Relaxed structures: ZrTiSe4

In ZrTiSe4, one Zr atom in 4 was replaced by Al, Rh or Ce. All runs used one cell of 24 atoms, in which the atoms and the lattice relaxed.

ZrTiSe4 (P2/m), relaxed in vdW-DF3-opt1 (Quantum ESPRESSO):
{"group": "P2/m", "cell": {"a": 6.013, "b": 3.625, "c": 6.289, "beta": 90.08}, "sites": [["Se", "2m", 0.2561, 0, 0.3457], ["Se", "2n", 0.2652, 0.5, 0.8212], ["Ti", "1f", 0, 0.5, 0.5], ["Zr", "1a", 0, 0, 0]]}

Al substituting for Zr in ZrTiSe4 (P2/m), 1 in 4, relaxed in r2SCAN+D3(BJ) (our DFT code):
{"group": "C2/m", "cell": {"a": 12.011, "b": 14.583, "c": 8.714, "beta": 133.41}, "sites": [["Al", "2a", 0, 0, 0], ["Se", "4i", 0.045, 0, 0.3323], ["Se", "4i", 0.0463, 0.5, 0.3456], ["Se", "8j", 0.0464, 0.2502, 0.3462], ["Se", "8j", 0.2128, 0.1198, 0.1738], ["Se", "8j", 0.2198, 0.3746, 0.1783], ["Ti", "8j", 0.2482, 0.1243, 0.4976], ["Zr", "2b", 0, 0.5, 0], ["Zr", "4g", 0, 0.2475, 0]]}

Al substituting for Zr in ZrTiSe4 (P2/m), 1 in 4, relaxed in rVV10 (our DFT code):
{"group": "C2/m", "cell": {"a": 12.087, "b": 14.77, "c": 8.798, "beta": 133.23}, "sites": [["Al", "2a", 0, 0, 0], ["Se", "4i", 0.0443, 0, 0.3334], ["Se", "4i", 0.0443, 0.5, 0.3448], ["Se", "8j", 0.0446, 0.2502, 0.3459], ["Se", "8j", 0.2147, 0.1204, 0.1744], ["Se", "8j", 0.2212, 0.3747, 0.1778], ["Ti", "8j", 0.2487, 0.1245, 0.4986], ["Zr", "2b", 0, 0.5, 0], ["Zr", "4g", 0, 0.2479, 0]]}

Rh substituting for Zr in ZrTiSe4 (P2/m), 1 in 4, relaxed in r2SCAN+D3(BJ) (our DFT code):
{"group": "C2/m", "cell": {"a": 12.175, "b": 14.322, "c": 8.719, "beta": 133.8}, "sites": [["Rh", "2a", 0, 0, 0], ["Se", "4i", 0.0415, 0, 0.3285], ["Se", "4i", 0.0479, 0.5, 0.3471], ["Se", "8j", 0.0466, 0.2494, 0.3459], ["Se", "8j", 0.2165, 0.1165, 0.1754], ["Se", "8j", 0.2174, 0.373, 0.1766], ["Ti", "8j", 0.2462, 0.1233, 0.4959], ["Zr", "2b", 0, 0.5, 0], ["Zr", "4g", 0, 0.2404, 0]]}

Rh substituting for Zr in ZrTiSe4 (P2/m), 1 in 4, relaxed in rVV10 (our DFT code):
{"group": "C2/m", "cell": {"a": 12.238, "b": 14.512, "c": 8.793, "beta": 133.62}, "sites": [["Rh", "2a", 0, 0, 0], ["Se", "4i", 0.0395, 0, 0.3304], ["Se", "4i", 0.0466, 0.5, 0.3474], ["Se", "8j", 0.0449, 0.2491, 0.3456], ["Se", "8j", 0.2187, 0.3731, 0.1761], ["Se", "8j", 0.2192, 0.1176, 0.1759], ["Ti", "8j", 0.2452, 0.123, 0.4941], ["Zr", "2b", 0, 0.5, 0], ["Zr", "4g", 0, 0.2409, 0]]}

Rh substituting for Zr in ZrTiSe4 (P2/m), 1 in 4, relaxed in vdW-DF3-opt1 (Quantum ESPRESSO):
{"group": "C2/m", "cell": {"a": 12.082, "b": 14.17, "c": 8.638, "beta": 133.88}, "sites": [["Rh", "2a", 0, 0, 0], ["Se", "4i", 0.0381, 0, 0.3295], ["Se", "4i", 0.0454, 0.5, 0.3479], ["Se", "8j", 0.0438, 0.249, 0.3459], ["Se", "8j", 0.22, 0.3729, 0.1766], ["Se", "8j", 0.2205, 0.1169, 0.1755], ["Ti", "8j", 0.2458, 0.123, 0.4943], ["Zr", "2b", 0, 0.5, 0], ["Zr", "4g", 0, 0.2404, 0]]}

Ce substituting for Zr in ZrTiSe4 (P2/m), 1 in 4, relaxed in r2SCAN+D3(BJ) (our DFT code):
{"group": "C2/m", "cell": {"a": 12.129, "b": 14.884, "c": 8.844, "beta": 132.99}, "sites": [["Ce", "2a", 0, 0, 0], ["Se", "4i", 0.0457, 0.5, 0.3419], ["Se", "4i", 0.0622, 0, 0.3674], ["Se", "8j", 0.0483, 0.2483, 0.3445], ["Se", "8j", 0.2162, 0.3759, 0.1761], ["Se", "8j", 0.2237, 0.132, 0.1896], ["Ti", "8j", 0.2433, 0.3734, 0.4935], ["Zr", "2b", 0, 0.5, 0], ["Zr", "4g", 0, 0.2541, 0]]}

Ce substituting for Zr in ZrTiSe4 (P2/m), 1 in 4, relaxed in rVV10 (our DFT code):
{"group": "C2/m", "cell": {"a": 12.157, "b": 15.054, "c": 8.907, "beta": 132.71}, "sites": [["Ce", "2a", 0, 0, 0], ["Se", "4i", 0.0433, 0.5, 0.3415], ["Se", "4i", 0.0604, 0, 0.3681], ["Se", "8j", 0.0461, 0.2482, 0.3441], ["Se", "8j", 0.2181, 0.3759, 0.1756], ["Se", "8j", 0.226, 0.1323, 0.1895], ["Ti", "8j", 0.2428, 0.3734, 0.4934], ["Zr", "2b", 0, 0.5, 0], ["Zr", "4g", 0, 0.2546, 0]]}
